Relaxed structures: SnO2

Superlattices of SnO2 and GeO2 were built with (001) interfaces. Each has n planes of Sn and then n of Ge, and n was varied. Each stands free: its atoms and lattice relaxed, so the two kinds of layer share one in-plane lattice. The two pure crystals are given unstrained, in the same structure.

SnGeO4 (Cmmm), 1 + 1 superlattice, relaxed in PBEsol (GPAW):
{"group": "Cmmm", "cell": {"a": 6.456, "b": 6.56, "c": 3.054}, "sites": [["Ge", "2c", 0, 0.5, 0.5], ["O", "4h", 0.207, 0, 0.5], ["O", "4i", 0, 0.3165, 0], ["Sn", "2a", 0, 0, 0]]}

SnGeO4 (P-421m), 2 + 2 superlattice, relaxed in PBEsol (GPAW):
{"group": "P-42_1m", "cell": {"a": 4.597, "c": 6.11}, "sites": [["Ge", "2c", 0, 0.5, 0.8816], ["O", "4e", 0.1867, 0.6867, 0.6408], ["O", "4e", 0.2003, 0.7003, 0.1102], ["Sn", "2c", 0, 0.5, 0.369]]}
